Relaxed structures: KSmSe2

Hydrostatic pressure was applied to KSmSe2. The atoms and the lattice relaxed at each pressure.

KSmSe2 (R-3m), spin-polarized, relaxed in HSE06 (our DFT code):
{"group": "R-3m", "cell": {"a": 4.323, "c": 23.153}, "sites": [["K", "3a", 0, 0, 0], ["Se", "6c", 0, 0, 0.2367], ["Sm", "3b", 0, 0, 0.5]]}

KSmSe2 (R-3m), at 0.5 GPa, spin-polarized, relaxed in PBEsol (our DFT code):
{"group": "R-3m", "cell": {"a": 4.251, "c": 22.328}, "sites": [["K", "3a", 0, 0, 0], ["Se", "6c", 0, 0, 0.2361], ["Sm", "3b", 0, 0, 0.5]]}

KSmSe2 (R-3m), at 0.5 GPa, spin-polarized, relaxed in SCAN+rVV10 (VASP):
{"group": "R-3m", "cell": {"a": 4.296, "c": 22.221}, "sites": [["K", "3a", 0, 0, 0], ["Se", "6c", 0, 0, 0.2366], ["Sm", "3b", 0, 0, 0.5]]}

KSmSe2 (R-3m), at 0.5 GPa, spin-polarized, relaxed in HSE06 (our DFT code):
{"group": "R-3m", "cell": {"a": 4.302, "c": 23.013}, "sites": [["K", "3a", 0, 0, 0], ["Se", "6c", 0, 0, 0.2371], ["Sm", "3b", 0, 0, 0.5]]}

KSmSe2 (R-3m), at 1 GPa, spin-polarized, relaxed in PBEsol (our DFT code):
{"group": "R-3m", "cell": {"a": 4.234, "c": 22.213}, "sites": [["K", "3a", 0, 0, 0], ["Se", "6c", 0, 0, 0.2365], ["Sm", "3b", 0, 0, 0.5]]}

KSmSe2 (R-3m), at 1 GPa, spin-polarized, relaxed in SCAN+rVV10 (VASP):
{"group": "R-3m", "cell": {"a": 4.281, "c": 22.096}, "sites": [["K", "3a", 0, 0, 0], ["Se", "6c", 0, 0, 0.2369], ["Sm", "3b", 0, 0, 0.5]]}

KSmSe2 (R-3m), at 1 GPa, spin-polarized, relaxed in HSE06 (our DFT code):
{"group": "R-3m", "cell": {"a": 4.284, "c": 22.882}, "sites": [["K", "3a", 0, 0, 0], ["Se", "6c", 0, 0, 0.2374], ["Sm", "3b", 0, 0, 0.5]]}

KSmSe2 (R-3m), at 1.5 GPa, spin-polarized, relaxed in PBEsol (our DFT code):
{"group": "R-3m", "cell": {"a": 4.217, "c": 22.106}, "sites": [["K", "3a", 0, 0, 0], ["Se", "6c", 0, 0, 0.2368], ["Sm", "3b", 0, 0, 0.5]]}

KSmSe2 (R-3m), at 1.5 GPa, spin-polarized, relaxed in r2SCAN (our DFT code):
{"group": "R-3m", "cell": {"a": 4.295, "c": 22.208}, "sites": [["K", "3a", 0, 0, 0], ["Se", "6c", 0, 0, 0.2369], ["Sm", "3b", 0, 0, 0.5]]}

KSmSe2 (R-3m), at 1.5 GPa, spin-polarized, relaxed in SCAN+rVV10 (VASP):
{"group": "R-3m", "cell": {"a": 4.273, "c": 21.895}, "sites": [["K", "3a", 0, 0, 0], ["Se", "6c", 0, 0, 0.2373], ["Sm", "3b", 0, 0, 0.5]]}

KSmSe2 (R-3m), at 1.5 GPa, spin-polarized, relaxed in HSE06 (our DFT code):
{"group": "R-3m", "cell": {"a": 4.266, "c": 22.76}, "sites": [["K", "3a", 0, 0, 0], ["Se", "6c", 0, 0, 0.2378], ["Sm", "3b", 0, 0, 0.5]]}
